Relaxed structures: TaZn2

In TaZn2, every Ta atom was replaced by Mg, Zr or Nb. Each began in the structure of TaZn2, and the atoms and the lattice relaxed within its symmetry.

ZrZn2 (Fd-3m), held on the lattice of TaZn2, relaxed in PBE:
{"group": "Fd-3m", "origin": 2, "cell": {"a": 7.103}, "sites": [["Zn", "16d", 0, 0, 0.5], ["Zr", "8a", 0.125, 0.125, 0.125]]}
